Relaxed structures: GeO2

One point defect at a time was put into GeO2: O vacancy; Ge vacancy; Ge interstitial. The perfect cell has 27 atoms. Its lattice was held, and the atoms relaxed.

A neutral O vacancy in GeO2 (P3221), 27-atom cell, relaxed in LDA (GPAW):
26
Lattice="2.4383 -4.2233 5.6415 2.4383 4.2233 5.6415 -4.8766 0 5.6415" pbc="T T T"
Ge 1.075 1.862 3.766
O -0.601 1.718 4.259
O -0.448 -1.705 5.104
O 1.823 2.556 5.204
Ge 1.231 -1.985 5.547
O 1.836 -0.389 6.002
O -3.099 -0.321 6.036
O 1.351 -2.921 7.034
O -1.125 1.357 7.092
Ge -2.163 0.005 7.508
Ge 2.681 -0.028 7.501
O -1.122 -1.324 7.947
O 1.114 3.068 8.106
O 1.598 0.313 8.846
O -3.224 0.291 8.889
Ge -1.178 -2.502 9.281
Ge 1.057 1.888 9.4
O -2.855 -2.778 9.818
O -0.605 1.636 9.914
O -0.568 -1.722 10.761
Ge 1.086 -1.803 11.347
Ge -1.382 2.338 11.325
O 1.564 -0.207 11.9
O -1.204 1.379 12.781
Ge 2.537 0.233 13.341
O -1.093 -1.29 13.671

A neutral Ge vacancy in GeO2 (P3221), 27-atom cell, spin-polarized, relaxed in LDA (GPAW):
26
Lattice="2.4383 -4.2233 5.6415 2.4383 4.2233 5.6415 -4.8766 0 5.6415" pbc="T T T"
Ge 1.079 1.873 3.765
O -0.584 1.796 4.304
O -0.519 -1.569 4.931
O 1.855 2.572 5.187
Ge 1.101 -1.952 5.511
O 1.744 -0.37 6.014
O -3.06 -0.342 6.089
O 1.265 -2.761 7.07
O -1.037 1.225 7.137
Ge 2.677 -0.007 7.463
Ge -2.125 -0.082 7.574
O -1.075 -1.413 8.018
O 0.898 3.41 8.025
O 1.595 0.469 8.76
O -3.214 0.287 8.915
Ge 0.96 2.044 9.216
Ge -1.191 -2.502 9.399
O -2.905 -2.701 9.815
O -0.589 1.56 9.889
O -0.517 -1.747 10.866
Ge -1.338 2.35 11.261
Ge 1.147 -1.852 11.464
O 1.824 -0.361 12.229
O -1.172 1.358 12.702
O -1.154 -1.31 13.639
O 1.624 0.026 14.537

A neutral Ge interstitial in GeO2 (P3221), 27-atom cell, relaxed in LDA (GPAW):
28
Lattice="2.4383 -4.2233 5.6415 2.4383 4.2233 5.6415 -4.8766 0 5.6415" pbc="T T T"
O 1.34 -0.528 3.648
Ge 0.966 1.045 4.528
O -0.722 1.503 4.472
O -0.711 -1.647 5.031
O 1.777 2.597 5.099
Ge 1.043 -1.712 5.205
O 1.35 -0.045 5.991
O -3.402 -0.085 6.216
O 1.284 -2.523 6.803
O -1.434 1.665 7.204
Ge 2.551 -0.128 7.541
Ge -2.553 0.245 7.725
O 1.256 3.107 7.816
O -1.286 -0.97 7.952
O -3.465 1.627 8.477
O -0.479 -3.539 8.804
O 1.322 0.459 8.758
Ge 0.895 2.069 9.212
Ge -1.355 -2.103 9.292
O -0.805 2.116 9.801
O -2.821 -2.871 9.919
O -0.653 -1.326 10.727
Ge 0.966 -1.688 11.304
Ge -1.456 2.511 11.452
O 1.669 -0.119 11.663
O -1.273 1.363 12.711
Ge 2.807 0.314 12.944
Ge 0.027 -1.005 14.294
